Relaxed structures: MoSi2

One point defect at a time was put into MoSi2: Si vacancy; Mo vacancy; Li interstitial. The perfect cell has 27 atoms. Its lattice was held, and the atoms relaxed.

A neutral Si vacancy in MoSi2 (P6222), 27-atom cell, relaxed in r2SCAN:
{"group": "C2", "cell": {"a": 13.752, "b": 7.94, "c": 8.017, "beta": 124.88}, "sites": [["Mo", "2b", 0, 0.4361, 0.5], ["Mo", "4c", 0.0311, 0.6932, 0.8434], ["Mo", "4c", 0.1385, 0.194, 0.1651], ["Mo", "4c", 0.1721, 0.95, 0.5012], ["Mo", "4c", 0.1933, 0.1968, 0.8324], ["Si", "2b", 0, 0.0938, 0.5], ["Si", "4c", 0.026, 0.3627, 0.834], ["Si", "4c", 0.0287, 0.0214, 0.828], ["Si", "4c", 0.1363, 0.5256, 0.1688], ["Si", "4c", 0.1424, 0.8651, 0.1665], ["Si", "4c", 0.1582, 0.6175, 0.5023], ["Si", "4c", 0.1668, 0.2833, 0.4998], ["Si", "4c", 0.1801, 0.8579, 0.8103], ["Si", "4c", 0.1952, 0.5272, 0.8373]]}

A neutral Mo vacancy in MoSi2 (P6222), 27-atom cell, relaxed in r2SCAN:
{"group": "C2", "cell": {"a": 13.752, "b": 7.94, "c": 8.017, "beta": 124.88}, "sites": [["Mo", "4c", 0.0302, 0.25, 0.8336], ["Mo", "4c", 0.1375, 0.7508, 0.1629], ["Mo", "4c", 0.1669, 0.5003, 0.4986], ["Mo", "4c", 0.193, 0.749, 0.8348], ["Si", "2b", 0, 0.3355, 0.5], ["Si", "2b", 0, 0.6647, 0.5], ["Si", "4c", 0.027, 0.9188, 0.8206], ["Si", "4c", 0.0305, 0.5825, 0.8338], ["Si", "4c", 0.1356, 0.0788, 0.1638], ["Si", "4c", 0.1399, 0.4188, 0.1643], ["Si", "4c", 0.1652, 0.1595, 0.4959], ["Si", "4c", 0.1683, 0.8405, 0.5049], ["Si", "4c", 0.1864, 0.0814, 0.82], ["Si", "4c", 0.1932, 0.4196, 0.8344]]}

A neutral Li interstitial in MoSi2 (P6222), 27-atom cell, relaxed in r2SCAN:
28
Lattice="-6.8761 3.9699 0 -6.8761 -3.9699 0 4.584 0 6.5772" pbc="T T T"
Si -5.767 -3.53 0.896
Si -5.668 -0.446 0.949
Mo -8.027 -2.009 1.119
Mo -3.428 -1.969 1.11
Si -10.282 -0.651 1.082
Si -1.155 -0.66 1.097
Si -8.067 0.676 1.126
Si -3.419 0.67 1.091
Mo -5.73 1.99 1.083
Li -5.709 -1.997 2.192
Si -9.203 -1.291 3.258
Mo -6.857 0.017 3.265
Mo -2.296 -0.003 3.301
Si -9.161 1.29 3.303
Si -4.59 1.33 3.288
Si -6.873 2.626 3.294
Mo -4.593 3.954 3.275
Si -0.155 1.162 3.436
Si -4.411 -1.181 3.488
Si -8.037 -0.699 5.377
Si -3.431 -3.321 5.48
Mo -5.73 -1.987 5.462
Mo -1.145 -1.984 5.5
Si 1.123 -0.648 5.481
Si -5.715 0.662 5.482
Si -1.189 0.687 5.481
Mo -3.445 1.989 5.481
Si -3.413 -0.63 5.585

A neutral Li interstitial in MoSi2 (P6222), 27-atom cell, relaxed in PBE:
28
Lattice="-6.9197 3.9951 0 -6.9197 -3.9951 0 4.6131 0 6.6097" pbc="T T T"
Si -5.808 -3.554 0.903
Si -5.698 -0.447 0.956
Mo -8.082 -2.026 1.127
Mo -3.446 -1.979 1.117
Si -10.349 -0.655 1.085
Si -1.163 -0.665 1.103
Si -8.119 0.68 1.132
Si -3.439 0.675 1.096
Mo -5.764 2.003 1.087
Li -5.745 -2.01 2.203
Si -9.261 -1.299 3.274
Mo -6.9 0.022 3.28
Mo -2.31 -0.005 3.32
Si -9.221 1.3 3.322
Si -4.619 1.34 3.304
Si -6.917 2.641 3.311
Mo -4.622 3.974 3.289
Si -4.44 -1.183 3.504
Si -0.155 1.163 3.45
Si -8.086 -0.703 5.402
Si -3.455 -3.343 5.507
Mo -5.768 -2 5.484
Mo -1.152 -1.995 5.532
Si 1.131 -0.653 5.508
Si -5.752 0.668 5.509
Si -1.198 0.691 5.508
Mo -3.465 2.001 5.508
Si -3.434 -0.636 5.614
